Relaxed structures: Zn6S5Se

In Zn6S5Se, one S atom in 15 (site 4 of 5) was replaced by As or Br. All runs used one cell of 36 atoms, in which the atoms and the lattice relaxed.

As substituting for S (site 4 of 5) in Zn6S5Se (P3m1), 1 in 15, relaxed in PBEsol (VASP):
{"group": "P31m", "cell": {"a": 6.618, "c": 18.89}, "sites": [["As", "1a", 0, 0, 0.7126], ["S", "1a", 0, 0, 0.0397], ["S", "2b", "1/3", "2/3", 0.0411], ["S", "2b", "1/3", "2/3", 0.7106], ["S", "3c", 0, 0.3366, 0.8772], ["S", "3c", 0, 0.6638, 0.5444], ["S", "3c", 0, 0.6671, 0.2036], ["Se", "3c", 0, 0.3331, 0.3752], ["Zn", "1a", 0, 0, 0.1624], ["Zn", "1a", 0, 0, 0.8378], ["Zn", "2b", "1/3", "2/3", 0.1636], ["Zn", "2b", "1/3", "2/3", 0.8351], ["Zn", "3c", 0, 0.3311, 0.5051], ["Zn", "3c", 0, 0.3353, 0.9999], ["Zn", "3c", 0, 0.6622, 0.668], ["Zn", "3c", 0, 0.6667, 0.3255]]}

Br substituting for S (site 4 of 5) in Zn6S5Se (P3m1), 1 in 15, relaxed in PBEsol (VASP):
{"group": "P31m", "cell": {"a": 6.68, "c": 18.926}, "sites": [["Br", "1a", 0, 0, 0.7118], ["S", "1a", 0, 0, 0.0397], ["S", "2b", "1/3", "2/3", 0.0408], ["S", "2b", "1/3", "2/3", 0.7128], ["S", "3c", 0, 0.3372, 0.8774], ["S", "3c", 0, 0.667, 0.2027], ["S", "3c", 0, 0.6671, 0.5432], ["Se", "3c", 0, 0.3332, 0.3735], ["Zn", "1a", 0, 0, 0.1636], ["Zn", "1a", 0, 0, 0.852], ["Zn", "2b", "1/3", "2/3", 0.1644], ["Zn", "2b", "1/3", "2/3", 0.838], ["Zn", "3c", 0, 0.3347, 0.5025], ["Zn", "3c", 0, 0.3352, 0.0022], ["Zn", "3c", 0, 0.6309, 0.6639], ["Zn", "3c", 0, 0.6667, 0.325]]}
